Relaxed structures: Ag2Ga2Se3Te

In Ag2Ga2Se3Te, every Ag atom was replaced by Li, Na or Au. Each began in the structure of Ag2Ga2Se3Te, and the atoms and the lattice relaxed within its symmetry.

Ag2Ga2Se3Te (C2), relaxed in SOGGA (VASP):
{"group": "C2", "cell": {"a": 12.692, "b": 5.933, "c": 6.036, "beta": 117.2}, "sites": [["Ag", "4c", 0.1331, 0.0053, 0.874], ["Ga", "4c", 0.1278, 0.4808, 0.3876], ["Se", "2b", 0, 0.2566, 0.5], ["Se", "4c", 0.2492, 0.7377, 0.7216], ["Te", "2a", 0, 0.726, 0]]}

Li2Ga2Se3Te (C2), relaxed in HSE06 (our DFT code):
{"group": "C2", "cell": {"a": 12.516, "b": 5.935, "c": 6.054, "beta": 117.53}, "sites": [["Ga", "4c", 0.1272, 0.4804, 0.3854], ["Li", "4c", 0.1364, 0.0087, 0.8688], ["Se", "2b", 0, 0.2519, 0.5], ["Se", "4c", 0.2496, 0.7342, 0.7241], ["Te", "2a", 0, 0.7318, 0]]}

Au2Ga2Se3Te (C2), unstable to distortion according to a learned potential, relaxed in HSE06 (our DFT code):
{"group": "C2", "cell": {"a": 12.682, "b": 6.06, "c": 6.059, "beta": 116.89}, "sites": [["Au", "4c", 0.1127, 0.0363, 0.9252], ["Ga", "4c", 0.1332, 0.4652, 0.4019], ["Se", "2b", 0, 0.2374, 0.5], ["Se", "4c", 0.236, 0.7488, 0.7093], ["Te", "2a", 0, 0.6921, 0]]}

Au2Ga2Se3Te (C2), unstable to distortion according to a learned potential, relaxed in PBEsol (our DFT code):
{"group": "C2", "cell": {"a": 12.509, "b": 6.013, "c": 5.959, "beta": 116.37}, "sites": [["Au", "4c", 0.1146, 0.0373, 0.934], ["Ga", "4c", 0.1339, 0.4635, 0.4068], ["Se", "2b", 0, 0.2256, 0.5], ["Se", "4c", 0.232, 0.7563, 0.7144], ["Te", "2a", 0, 0.6903, 0]]}

Au2Ga2Se3Te (C2), unstable to distortion according to a learned potential, relaxed in SOGGA (VASP):
{"group": "C2", "cell": {"a": 12.32, "b": 6.003, "c": 5.925, "beta": 116.39}, "sites": [["Au", "4c", 0.1121, 0.0388, 0.945], ["Ga", "4c", 0.1353, 0.4626, 0.4141], ["Se", "2b", 0, 0.2198, 0.5], ["Se", "4c", 0.2293, 0.7625, 0.714], ["Te", "2a", 0, 0.6825, 0]]}

Na2Ga2Se3Te (C2), held on the lattice of Ag2Ga2Se3Te, relaxed in HSE06 (our DFT code):
{"group": "C2", "cell": {"a": 12.773, "b": 6.066, "c": 6.178, "beta": 117.63}, "sites": [["Ga", "4c", 0.1263, 0.4883, 0.3773], ["Na", "4c", 0.1451, 0.0057, 0.8475], ["Se", "2b", 0, 0.2931, 0.5], ["Se", "4c", 0.2367, 0.2116, 0.2933], ["Te", "2a", 0, 0.7259, 0]]}

Na2Ga2Se3Te (C2), held on the lattice of Ag2Ga2Se3Te, relaxed in PBEsol (our DFT code):
{"group": "C2", "cell": {"a": 12.758, "b": 5.959, "c": 6.057, "beta": 117.2}, "sites": [["Ga", "4c", 0.1253, 0.4987, 0.3677], ["Na", "4c", 0.1544, 0.002, 0.8174], ["Se", "2b", 0, 0.306, 0.5], ["Se", "4c", 0.22, 0.1831, 0.2833], ["Te", "2a", 0, 0.7568, 0]]}

Na2Ga2Se3Te (C2), held on the lattice of Ag2Ga2Se3Te, relaxed in r2SCAN (our DFT code):
{"group": "C2", "cell": {"a": 12.721, "b": 6.044, "c": 6.171, "beta": 117.67}, "sites": [["Ga", "4c", 0.126, 0.4888, 0.3759], ["Na", "4c", 0.1471, 0.0063, 0.846], ["Se", "2b", 0, 0.2931, 0.5], ["Se", "4c", 0.2354, 0.2086, 0.2923], ["Te", "2a", 0, 0.7298, 0]]}
